Relaxed structures: NbIrZn

In NbIrZn, one Zn atom in 9 was replaced by Li, Mg or Ga. All runs used one cell of 27 atoms, in which the atoms and the lattice relaxed.

NbIrZn (P-62m), relaxed in PBEsol:
{"group": "P-62m", "cell": {"a": 7.378, "c": 2.856}, "sites": [["Ir", "1a", 0, 0, 0], ["Ir", "2d", "1/3", "2/3", 0.5], ["Nb", "3f", 0, 0.3669, 0], ["Zn", "3g", 0, 0.7039, 0.5]]}

NbIrZn (P-62m), relaxed in HSE12s:
{"group": "P-62m", "cell": {"a": 7.372, "c": 2.895}, "sites": [["Ir", "1a", 0, 0, 0], ["Ir", "2d", "1/3", "2/3", 0.5], ["Nb", "3f", 0, 0.6312, 0], ["Zn", "3g", 0, 0.2929, 0.5]]}

NbIrZn (P-62m), relaxed in HSE06:
{"group": "P-62m", "cell": {"a": 7.379, "c": 2.897}, "sites": [["Ir", "1a", 0, 0, 0], ["Ir", "2d", "1/3", "2/3", 0.5], ["Nb", "3f", 0, 0.3682, 0], ["Zn", "3g", 0, 0.7067, 0.5]]}

Li substituting for Zn in NbIrZn (P-62m), 1 in 9, relaxed in r2SCAN:
{"group": "Amm2", "cell": {"a": 8.594, "b": 12.848, "c": 7.427}, "sites": [["Ir", "2a", 0, 0, 0.0045], ["Ir", "4c", 0.3525, 0, 0.9946], ["Ir", "4e", 0.5, 0.1649, 0.5003], ["Ir", "8f", 0.1678, 0.166, 0.5014], ["Li", "2b", 0.5, 0, 0.692], ["Nb", "2a", 0, 0, 0.3746], ["Nb", "4c", 0.338, 0, 0.361], ["Nb", "4d", 0, 0.1841, 0.8175], ["Nb", "8f", 0.3345, 0.1837, 0.8166], ["Zn", "4c", 0.168, 0, 0.7109], ["Zn", "4e", 0.5, 0.1538, 0.1514], ["Zn", "8f", 0.1677, 0.1458, 0.1464]]}

Li substituting for Zn in NbIrZn (P-62m), 1 in 9, relaxed in PBEsol:
{"group": "Amm2", "cell": {"a": 8.52, "b": 12.791, "c": 7.391}, "sites": [["Ir", "2a", 0, 0, 0.0028], ["Ir", "4c", 0.3503, 0, 0.9957], ["Ir", "4e", 0.5, 0.165, 0.5008], ["Ir", "8f", 0.1677, 0.1662, 0.501], ["Li", "2b", 0.5, 0, 0.6933], ["Nb", "2a", 0, 0, 0.3722], ["Nb", "4c", 0.337, 0, 0.3619], ["Nb", "4d", 0, 0.1839, 0.8169], ["Nb", "8f", 0.3346, 0.1833, 0.8172], ["Zn", "4c", 0.1688, 0, 0.7086], ["Zn", "4e", 0.5, 0.1534, 0.1519], ["Zn", "8f", 0.1677, 0.1464, 0.1468]]}

Li substituting for Zn in NbIrZn (P-62m), 1 in 9, relaxed in HSE12s:
{"group": "Amm2", "cell": {"a": 8.521, "b": 12.843, "c": 7.438}, "sites": [["Ir", "2b", 0.5, 0, 0.0024], ["Ir", "4c", 0.1424, 0, 0.9926], ["Ir", "4d", 0, 0.1655, 0.5], ["Ir", "8f", 0.3321, 0.1662, 0.5013], ["Li", "2a", 0, 0, 0.6889], ["Nb", "2b", 0.5, 0, 0.3787], ["Nb", "4c", 0.1586, 0, 0.3623], ["Nb", "4e", 0.5, 0.1832, 0.818], ["Nb", "8f", 0.1667, 0.1827, 0.816], ["Zn", "4c", 0.3304, 0, 0.7104], ["Zn", "4d", 0, 0.1555, 0.1531], ["Zn", "8f", 0.3333, 0.1447, 0.147]]}

Mg substituting for Zn in NbIrZn (P-62m), 1 in 9, relaxed in r2SCAN:
{"group": "Amm2", "cell": {"a": 8.675, "b": 12.874, "c": 7.42}, "sites": [["Ir", "2b", 0.5, 0, 0.002], ["Ir", "4c", 0.173, 0, 0.0024], ["Ir", "4d", 0, 0.166, 0.4988], ["Ir", "8f", 0.3331, 0.1656, 0.5007], ["Mg", "2a", 0, 0, 0.7105], ["Nb", "2b", 0.5, 0, 0.3679], ["Nb", "4c", 0.1667, 0, 0.3617], ["Nb", "4e", 0.5, 0.1825, 0.8179], ["Nb", "8f", 0.1716, 0.188, 0.8172], ["Zn", "4c", 0.3351, 0, 0.7054], ["Zn", "4d", 0, 0.1463, 0.1422], ["Zn", "8f", 0.3369, 0.1486, 0.1477]]}

Mg substituting for Zn in NbIrZn (P-62m), 1 in 9, relaxed in PBEsol:
{"group": "Amm2", "cell": {"a": 8.576, "b": 12.832, "c": 7.398}, "sites": [["Ir", "2b", 0.5, 0, 0.0019], ["Ir", "4c", 0.1744, 0, 0.0026], ["Ir", "4d", 0, 0.1663, 0.4985], ["Ir", "8f", 0.333, 0.1656, 0.5008], ["Mg", "2a", 0, 0, 0.7094], ["Nb", "2b", 0.5, 0, 0.3669], ["Nb", "4c", 0.1669, 0, 0.3611], ["Nb", "4e", 0.5, 0.1821, 0.8184], ["Nb", "8f", 0.1716, 0.1875, 0.8175], ["Zn", "4c", 0.3357, 0, 0.7036], ["Zn", "4d", 0, 0.1467, 0.1427], ["Zn", "8f", 0.3371, 0.1495, 0.1487]]}

Mg substituting for Zn in NbIrZn (P-62m), 1 in 9, relaxed in HSE12s:
{"group": "Amm2", "cell": {"a": 8.658, "b": 12.841, "c": 7.394}, "sites": [["Ir", "2b", 0.5, 0, 0.0022], ["Ir", "4c", 0.1722, 0, 0.0027], ["Ir", "4d", 0, 0.1661, 0.499], ["Ir", "8f", 0.3332, 0.1656, 0.5005], ["Mg", "2a", 0, 0, 0.7121], ["Nb", "2b", 0.5, 0, 0.3688], ["Nb", "4c", 0.1661, 0, 0.3628], ["Nb", "4e", 0.5, 0.1827, 0.8173], ["Nb", "8f", 0.1715, 0.1884, 0.8165], ["Zn", "4c", 0.3344, 0, 0.7067], ["Zn", "4d", 0, 0.146, 0.1418], ["Zn", "8f", 0.3364, 0.1478, 0.147]]}

Mg substituting for Zn in NbIrZn (P-62m), 1 in 9, relaxed in HSE06:
{"group": "Amm2", "cell": {"a": 8.669, "b": 12.85, "c": 7.401}, "sites": [["Ir", "2b", 0.5, 0, 0.002], ["Ir", "4c", 0.1719, 0, 0.0028], ["Ir", "4d", 0, 0.1661, 0.499], ["Ir", "8f", 0.3332, 0.1656, 0.5005], ["Mg", "2a", 0, 0, 0.7112], ["Nb", "2b", 0.5, 0, 0.3681], ["Nb", "4c", 0.166, 0, 0.3621], ["Nb", "4e", 0.5, 0.1826, 0.8173], ["Nb", "8f", 0.1712, 0.188, 0.8172], ["Zn", "4c", 0.3344, 0, 0.7064], ["Zn", "4d", 0, 0.1463, 0.1422], ["Zn", "8f", 0.3364, 0.148, 0.1471]]}

Ga substituting for Zn in NbIrZn (P-62m), 1 in 9, relaxed in r2SCAN:
{"group": "Amm2", "cell": {"a": 8.687, "b": 12.82, "c": 7.4}, "sites": [["Ga", "2a", 0, 0, 0.7076], ["Ir", "2b", 0.5, 0, 0.001], ["Ir", "4c", 0.1661, 0, 0.9982], ["Ir", "4d", 0, 0.1654, 0.5016], ["Ir", "8f", 0.3333, 0.1666, 0.4999], ["Nb", "2b", 0.5, 0, 0.3673], ["Nb", "4c", 0.1678, 0, 0.3651], ["Nb", "4e", 0.5, 0.1839, 0.8166], ["Nb", "8f", 0.1677, 0.1849, 0.8169], ["Zn", "4c", 0.336, 0, 0.7055], ["Zn", "4d", 0, 0.1478, 0.1475], ["Zn", "8f", 0.3335, 0.1471, 0.1469]]}

Ga substituting for Zn in NbIrZn (P-62m), 1 in 9, relaxed in PBEsol:
{"group": "Amm2", "cell": {"a": 8.588, "b": 12.776, "c": 7.378}, "sites": [["Ga", "2a", 0, 0, 0.7058], ["Ir", "2b", 0.5, 0, 0.001], ["Ir", "4c", 0.1663, 0, 0.9981], ["Ir", "4d", 0, 0.1655, 0.5014], ["Ir", "8f", 0.3333, 0.1666, 0.4999], ["Nb", "2b", 0.5, 0, 0.3667], ["Nb", "4c", 0.1681, 0, 0.3647], ["Nb", "4e", 0.5, 0.1834, 0.8169], ["Nb", "8f", 0.1678, 0.1844, 0.8172], ["Zn", "4c", 0.336, 0, 0.7041], ["Zn", "4d", 0, 0.1484, 0.1483], ["Zn", "8f", 0.3334, 0.1478, 0.1478]]}

Ga substituting for Zn in NbIrZn (P-62m), 1 in 9, relaxed in HSE06:
{"group": "Amm2", "cell": {"a": 8.68, "b": 12.796, "c": 7.383}, "sites": [["Ga", "2a", 0, 0, 0.7083], ["Ir", "2b", 0.5, 0, 0.0008], ["Ir", "4c", 0.1657, 0, 0.998], ["Ir", "4d", 0, 0.1653, 0.502], ["Ir", "8f", 0.3333, 0.1666, 0.4999], ["Nb", "2b", 0.5, 0, 0.3671], ["Nb", "4c", 0.1675, 0, 0.3654], ["Nb", "4e", 0.5, 0.1841, 0.8164], ["Nb", "8f", 0.1675, 0.1849, 0.8169], ["Zn", "4c", 0.3357, 0, 0.7061], ["Zn", "4d", 0, 0.1475, 0.1473], ["Zn", "8f", 0.3334, 0.1467, 0.1465]]}
